Crystal record: InGa3NAs3 (P3m1)

InGa3NAs3 was built from InGa3PAs3 (P3m1; itself made from GaAs by substitution) by replacing P by N.

Method
r2SCAN: meta-GGA DFT (VASP), gave the structure
PBEsol: plane-wave DFT (VASP), relaxed for itself
PET-OMat-S: machine-learned potential, relaxed for itself

Computing times, on virtual CPUs of a shared Intel Xeon server
Method | k-points | One run
r2SCAN (VASP) | 10×10×3 | 4.8 min on 2 CPUs
PBEsol (VASP) | 10×10×3 | 2.5 min on 1 CPU
rMGGAC (VASP) | 10×10×3 | 19 min on 4 CPUs
HSE06 (VASP) | 10×10×4 | 41 min on 16 CPUs
PET-OMat-S | n/a | under 1 s on 1 CPU
One run is the wall time to compute the 8-atom cell from scratch, at fixed geometry with those k-points, plus any analysis of its bands, orbitals and charges, which differs between methods. HSE06 (VASP) takes its exact exchange from every second k-point along each axis.

A machine-learned potential finds that this structure, once disturbed, distorts and gains at least 105 meV per atom. The density of states is a broadened average over interpolated bands, and can be 20% or more from the value at the Fermi level itself.

Properties
Property | r2SCAN | PBEsol | PET-OMat-S
Formation energy (eV/atom) | −0.143 | −0.035 | −0.043
Volume per atom (Å³) | 21.17 | 21.03 | 22.09
Bulk modulus (GPa) | n/a | n/a | 62
Density of states at E_F (states/eV per atom) | 0.10 | 0.11 | n/a

It has no band gap in r2SCAN. It has none in HSE06 either. The tight-binding model GFN1-xTB has no result, as it failed a test of convergence.

Stability
At 0 K, PET-OMat-S finds it unstable, with imaginary vibration in a supercell of 32 atoms (down to 101i cm⁻¹).

Structure
The crystal is trigonal (P3m1). Its primitive cell in fractional coordinates:
a, b, c = 3.888, 3.888, 12.938 Å; α, β, γ = 90°, 90°, 120°
N 0 0 0.4475
Ga 0.6667 0.3333 0.4842
Ga 0.6667 0.3333 0.9996
Ga 0 0 0.7415
As 0.6667 0.3333 0.1875
As 0.6667 0.3333 0.6748
As 0 0 0.9319
In 0 0 0.281